Relaxed structures: Ba2SrTi3O9

One point defect at a time was put into Ba2SrTi3O9: O vacancy (site 6 of 6); Ti vacancy (site 2 of 3); Li interstitial. The perfect cell has 30 atoms. Its lattice was held, and the atoms relaxed.

Ba2SrTi3O9 (P4mm), relaxed in LDA (VASP):
{"group": "P4mm", "cell": {"a": 3.911, "c": 11.776}, "sites": [["Ba", "1b", 0.5, 0.5, 0.1898], ["Ba", "1b", 0.5, 0.5, 0.5277], ["O", "1a", 0, 0, 0.1862], ["O", "1a", 0, 0, 0.523], ["O", "1a", 0, 0, 0.8561], ["O", "2c", 0, 0.5, 0.0162], ["O", "2c", 0, 0.5, 0.3558], ["O", "2c", 0, 0.5, 0.6951], ["Sr", "1b", 0.5, 0.5, 0.8596], ["Ti", "1a", 0, 0, 0.0237], ["Ti", "1a", 0, 0, 0.3612], ["Ti", "1a", 0, 0, 0.6983]]}

A neutral O vacancy (site 6 of 6) in Ba2SrTi3O9 (P4mm), 30-atom cell, relaxed in LDA (VASP):
{"group": "I4/mmm", "cell": {"a": 5.532, "c": 23.553}, "sites": [["Ba", "8g", 0, 0.5, 0.1665], ["O", "2b", 0, 0, 0.5], ["O", "4e", 0, 0, 0.1655], ["O", "4e", 0, 0, 0.3372], ["O", "8f", 0.25, 0.25, 0.25], ["O", "16m", 0.2441, 0.2441, 0.0757], ["Sr", "4c", 0, 0.5, 0], ["Ti", "4e", 0, 0, 0.0887], ["Ti", "4e", 0, 0, 0.2531], ["Ti", "4e", 0, 0, 0.4207]]}

A neutral Ti vacancy (site 2 of 3) in Ba2SrTi3O9 (P4mm), 30-atom cell, relaxed in LDA (VASP):
29
Lattice="-3.9114 3.9114 0 -3.9114 -3.9114 0 3.9114 0 11.7763" pbc="T T T"
O -3.911 -1.948 0.162
O -5.859 0 0.162
Ti -3.911 0 0.242
O -1.964 0 0.162
O -3.911 1.948 0.162
Ti 0 0 0.27
O 0 0 2.053
O -3.911 0 2.168
Ba -1.956 -1.956 2.33
Ba -1.956 1.956 2.33
O -3.911 -1.865 4.206
O -5.777 0 4.206
Ti -3.911 0 4.206
O -2.046 0 4.206
O -3.911 1.865 4.206
Ba -1.956 -1.956 6.083
Ba -1.956 1.956 6.083
O -3.911 0 6.244
O 0 0 6.36
Ti 0 0 8.141
Ti -3.911 0 8.17
O 0 -1.964 8.251
O -1.964 0 8.251
O 1.964 0 8.251
O 0 1.964 8.251
Sr -1.956 -1.956 10.094
O -3.911 0 10.071
O 0 0 10.119
Sr -1.956 1.956 10.094

A neutral Li interstitial in Ba2SrTi3O9 (P4mm), 30-atom cell, relaxed in LDA (VASP):
{"group": "Fmmm", "cell": {"a": 7.823, "b": 7.823, "c": 23.553}, "sites": [["Ba", "16n", 0.2492, 0, 0.3335], ["Li", "4a", 0, 0, 0], ["O", "8f", 0.25, 0.25, 0.25], ["O", "8h", 0, 0.2432, 0], ["O", "8i", 0, 0, 0.0789], ["O", "8i", 0, 0, 0.2503], ["O", "8i", 0, 0, 0.4205], ["O", "16j", 0.25, 0.25, 0.0805], ["O", "16m", 0, 0.2486, 0.1654], ["Sr", "8g", 0.2077, 0, 0.5], ["Ti", "8c", 0, 0.25, 0.25], ["Ti", "16m", 0, 0.2474, 0.0836]]}
